Relaxed structures: Pt5SnSb

One point defect at a time was put into Pt5SnSb: Sb vacancy; Pt vacancy (12-fold site); Pt vacancy (10-fold site). The perfect cell has 28 atoms. Its lattice was held, and the atoms relaxed.

Pt5SnSb (P4/mmm), relaxed in r2SCAN+D3(BJ)-ATM:
{"group": "P4/mmm", "cell": {"a": 3.996, "c": 7.651}, "sites": [["Pt", "1a", 0, 0, 0], ["Pt", "4i", 0, 0.5, 0.265], ["Sb", "1b", 0, 0, 0.5], ["Sn", "1c", 0.5, 0.5, 0]]}

A neutral Sb vacancy in Pt5SnSb (P4/mmm), 28-atom cell, relaxed in r2SCAN:
{"group": "I4/mmm", "cell": {"a": 8.011, "c": 15.352}, "sites": [["Pt", "4d", 0, 0.5, 0.25], ["Pt", "4e", 0, 0, 0.2469], ["Pt", "16n", 0, 0.2436, 0.1145], ["Pt", "16n", 0, 0.25, 0.3821], ["Sb", "2b", 0, 0, 0.5], ["Sb", "4c", 0, 0.5, 0], ["Sn", "8f", 0.25, 0.25, 0.25]]}

A neutral Sb vacancy in Pt5SnSb (P4/mmm), 28-atom cell, relaxed in PBEsol:
{"group": "I4/mmm", "cell": {"a": 7.963, "c": 15.322}, "sites": [["Pt", "4d", 0, 0.5, 0.25], ["Pt", "4e", 0, 0, 0.2467], ["Pt", "16n", 0, 0.2437, 0.1142], ["Pt", "16n", 0, 0.25, 0.3817], ["Sb", "2b", 0, 0, 0.5], ["Sb", "4c", 0, 0.5, 0], ["Sn", "8f", 0.25, 0.25, 0.25]]}

A neutral Sb vacancy in Pt5SnSb (P4/mmm), 28-atom cell, relaxed in r2SCAN+D3(BJ)-ATM:
{"group": "I4/mmm", "cell": {"a": 7.992, "c": 15.301}, "sites": [["Pt", "4d", 0, 0.5, 0.25], ["Pt", "4e", 0, 0, 0.2465], ["Pt", "16n", 0, 0.2433, 0.1135], ["Pt", "16n", 0, 0.2501, 0.3821], ["Sb", "2b", 0, 0, 0.5], ["Sb", "4c", 0, 0.5, 0], ["Sn", "8f", 0.25, 0.25, 0.25]]}

A neutral Pt vacancy (12-fold site) in Pt5SnSb (P4/mmm), 28-atom cell, relaxed in r2SCAN:
{"group": "I4/mmm", "cell": {"a": 8.011, "c": 15.352}, "sites": [["Pt", "2b", 0, 0, 0.5], ["Pt", "4c", 0, 0.5, 0], ["Pt", "16n", 0, 0.248, 0.1282], ["Pt", "16n", 0, 0.2505, 0.3666], ["Sb", "4d", 0, 0.5, 0.25], ["Sb", "4e", 0, 0, 0.2475], ["Sn", "8h", 0.2449, 0.2449, 0]]}

A neutral Pt vacancy (12-fold site) in Pt5SnSb (P4/mmm), 28-atom cell, relaxed in PBEsol:
{"group": "I4/mmm", "cell": {"a": 7.963, "c": 15.322}, "sites": [["Pt", "2b", 0, 0, 0.5], ["Pt", "4c", 0, 0.5, 0], ["Pt", "16n", 0, 0.2483, 0.1286], ["Pt", "16n", 0, 0.2504, 0.3674], ["Sb", "4d", 0, 0.5, 0.25], ["Sb", "4e", 0, 0, 0.248], ["Sn", "8h", 0.2441, 0.2441, 0]]}

A neutral Pt vacancy (12-fold site) in Pt5SnSb (P4/mmm), 28-atom cell, relaxed in r2SCAN+D3(BJ)-ATM:
{"group": "I4/mmm", "cell": {"a": 7.992, "c": 15.301}, "sites": [["Pt", "2b", 0, 0, 0.5], ["Pt", "4c", 0, 0.5, 0], ["Pt", "16n", 0, 0.2479, 0.1284], ["Pt", "16n", 0, 0.2505, 0.3666], ["Sb", "4d", 0, 0.5, 0.25], ["Sb", "4e", 0, 0, 0.2476], ["Sn", "8h", 0.2447, 0.2447, 0]]}

A neutral Pt vacancy (10-fold site) in Pt5SnSb (P4/mmm), 28-atom cell, relaxed in r2SCAN:
27
Lattice="0 8.0114 0 -8.0114 0 0 4.0057 4.0057 7.676" pbc="T T T"
Pt 0 0.099 0.001
Pt 0 3.907 0.001
Pt -4.006 4.086 0.017
Pt -4.006 7.931 0.017
Sn -6.06 2.003 0.077
Sn -1.951 2.003 0.077
Pt 0 6.009 1.943
Pt -4.006 2.003 1.983
Pt -6.034 4.01 2.019
Pt -1.977 4.01 2.019
Pt -6.034 8.007 2.019
Pt -1.977 8.007 2.019
Pt -4.006 6.009 2.133
Sb -4.006 3.953 3.834
Sb 0 4.02 3.815
Sb 0 7.997 3.815
Sb -4.006 8.064 3.834
Pt -4.006 6.009 5.545
Pt 0 10.014 5.551
Pt -2.003 4.031 5.668
Pt 2.003 4.031 5.668
Pt 0 6.009 5.692
Pt -2.003 7.986 5.668
Pt 2.003 7.986 5.668
Pt -4.006 10.014 5.682
Sn -1.995 10.014 7.659
Sn 1.995 10.014 7.659

A neutral Pt vacancy (10-fold site) in Pt5SnSb (P4/mmm), 28-atom cell, relaxed in PBEsol:
27
Lattice="0 7.9633 0 -7.9633 0 0 3.9817 3.9817 7.6611" pbc="T T T"
Pt -3.982 4.01 0.01
Pt -3.982 7.935 0.01
Sn -6.033 1.991 0.09
Sn -1.93 1.991 0.09
Pt -3.982 1.991 2.018
Pt -5.994 3.986 2.01
Pt -1.969 3.986 2.01
Pt 0 5.972 1.97
Pt -5.994 7.959 2.01
Pt -1.969 7.959 2.01
Pt -3.982 5.972 2.054
Sb -3.982 3.968 3.824
Sb 0 3.979 3.805
Sb -3.982 7.977 3.824
Sb 0 7.966 3.805
Pt -3.982 5.972 5.592
Pt -3.982 9.954 5.629
Pt 0 9.954 5.584
Pt -1.989 4.007 5.657
Pt 1.989 4.007 5.657
Pt 0 5.972 5.664
Pt -1.989 7.938 5.657
Pt 1.989 7.938 5.657
Sn -1.987 9.954 7.64
Sn 1.988 9.954 7.64
Pt -3.982 4.03 7.657
Pt -3.982 7.915 7.657

A neutral Pt vacancy (10-fold site) in Pt5SnSb (P4/mmm), 28-atom cell, relaxed in r2SCAN+D3(BJ)-ATM:
27
Lattice="0 7.9918 0 -7.9918 0 0 3.9959 3.9959 7.6507" pbc="T T T"
Pt 0 0.094 0.002
Pt 0 3.902 0.002
Pt -3.996 4.07 0.015
Pt -3.996 7.918 0.015
Sn -6.046 1.998 0.074
Sn -1.946 1.998 0.074
Pt 0 5.994 1.945
Pt -3.996 1.998 1.981
Pt -6.02 3.996 2.015
Pt -1.972 3.996 2.015
Pt -6.02 7.992 2.015
Pt -1.972 7.992 2.015
Pt -3.996 5.994 2.122
Sb -3.996 3.944 3.821
Sb 0 4.001 3.799
Sb -3.996 8.044 3.821
Sb 0 7.986 3.799
Pt -3.996 5.994 5.528
Pt 0 9.99 5.538
Pt -1.997 4.021 5.647
Pt 1.997 4.021 5.647
Pt -1.997 7.967 5.647
Pt 1.997 7.967 5.647
Pt 0 5.994 5.665
Pt -3.996 9.99 5.661
Sn -1.991 9.99 7.638
Sn 1.991 9.99 7.638
